Computed properties of RbHSO3 (P-1)

RbHSO3 was derived from KHSeO3 (P-1) by replacing Se by S, then replacing K by Rb.

Structure relaxed by HSE06 in the program VASP. Also run on that structure: revTPSS (VASP). Relaxed separately: r2SCAN (VASP) and the machine-learned potential MACE-MPA-0+D3(BJ).

Computing times, on virtual CPUs of a shared Intel Xeon server
Method | k-points | One run
HSE06 (VASP) | 3×3×3 | 4 min on 12 CPUs
r2SCAN (VASP) | 6×5×5 | 5.1 min on 2 CPUs
revTPSS (VASP) | 6×5×5 | 7.7 min on 2 CPUs
TASK (VASP) | 6×5×5 | 4.3 min on 2 CPUs
B3LYP (VASP) | 3×3×3 | 1.7 min on 16 CPUs
HSE06+BSE (VASP) | 5×4×4 | 18 min on 16 CPUs
MACE-MPA-0+D3(BJ) | n/a | under 1 s on 1 CPU
One run is the wall time to compute the 12-atom cell from scratch, at fixed geometry with those k-points, plus any analysis of its bands, orbitals and charges, which differs between methods. Semilocal runs correct the energies, forces and stresses of HSE06 (VASP) for a coarse k-mesh, and a single run's time leaves them out. The time of a method with +BSE in its name includes its semilocal bands and screening, but not the run whose gap it borrows.

The formation energy's elemental references include the S8 molecule. The HSE06 k-mesh is coarse, which can put its gap about 0.05 eV off.

The crystal is triclinic, P-1 (No. 2), with a = 5.096 Å, b = 5.950 Å, c = 6.820 Å, α = 107.4°, β = 105.9°, γ = 90.5°. Its sites are H 2i (0.737, 0.090, 0.521); O 2i (0.277, 0.839, 0.214), 2i (0.725, 0.070, 0.368), 2i (0.321, 0.359, 0.689); Rb 2i (0.132, 0.338, 0.242); S 2i (0.432, 0.183, 0.795). Rb has 8 O at 2.90 to 3.45 Å; S has 3 O at 1.48 to 1.62 Å.

Property | Method and value
Band gap (eV) | HSE06 gives 6.41, r2SCAN gives 5.33, revTPSS gives 5.16
Formation energy (eV/atom) | HSE06 gives −1.490, r2SCAN gives −1.543, MACE-MPA-0+D3(BJ) gives −1.663
Volume per atom (Å³) | HSE06 gives 15.74, r2SCAN gives 14.86, MACE-MPA-0+D3(BJ) gives 15.35
Bulk modulus (GPa) | MACE-MPA-0+D3(BJ) gives 22
Harmonic-mean electron mass (m_e) | r2SCAN gives 1.406

In HSE06 the gap is indirect. Excitons were added by the Bethe-Salpeter equation (HSE06+BSE, in VASP), on PBEsol bands moved rigidly to the gap of HSE06. In tests, such excitons' binding energies lay up to 35% above those of published calculations. The ions are held still. In a polar crystal their screening weakens the real binding, at times severalfold if it is well under 1 eV. The equation's k-mesh and limited bands can put its refractive index 5% off, or 10% near the absorption edge. HSE06's gap is often 1 to 3 eV too narrow in a wide-gap crystal, and about 1 eV in a thin film, which puts the excitons too low by as much, and an index up to 15% too high. In HSE06+BSE, the lowest direct exciton's binding energy is 2.27 eV, the lowest bright exciton's energy is 4.40 eV and the mean refractive index at 589 nm is 1.68. The binding energy counts from the smallest direct gap, and that exciton is dark or weak.

At 0 K, MACE-MPA-0+D3(BJ) finds no imaginary vibration in a supercell of 24 atoms.